Relaxed structures: Cs3AgO

In Cs3AgO, a fraction x of the Ag atoms was replaced by Cu. Every composition used one cell of 10 atoms with 2 of these sites, and the atoms and the lattice relaxed.

Cs6CuAgO2 (P-6m2), relaxed in PBEsol (VASP):
{"group": "P-6m2", "cell": {"a": 7.877, "c": 7.059}, "sites": [["Ag", "1d", "1/3", "2/3", 0.5], ["Cs", "3j", 0.1579, 0.3158, 0], ["Cs", "3k", 0.316, 0.158, 0.5], ["Cu", "1e", "2/3", "1/3", 0], ["O", "2g", 0, 0, 0.2501]]}

Cs6CuAgO2 (P-6m2), relaxed in LDA (CP2K):
{"group": "P-6m2", "cell": {"a": 7.65, "c": 6.883}, "sites": [["Ag", "1d", "1/3", "2/3", 0.5], ["Cs", "3j", 0.1619, 0.3238, 0], ["Cs", "3k", 0.3241, 0.1621, 0.5], ["Cu", "1e", "2/3", "1/3", 0], ["O", "2g", 0, 0, 0.2501]]}

Cs3CuO (P63/mmc), relaxed in r2SCAN (VASP):
{"group": "P6_3/mmc", "cell": {"a": 7.988, "c": 7.168}, "sites": [["Cs", "6h", 0.1576, 0.3152, 0.25], ["Cu", "2d", "1/3", "2/3", 0.75], ["O", "2a", 0, 0, 0]]}

Cs3CuO (P63/mmc), relaxed in LDA (CP2K):
{"group": "P6_3/mmc", "cell": {"a": 7.615, "c": 6.871}, "sites": [["Cs", "6h", 0.1624, 0.3248, 0.25], ["Cu", "2d", "1/3", "2/3", 0.75], ["O", "2a", 0, 0, 0]]}
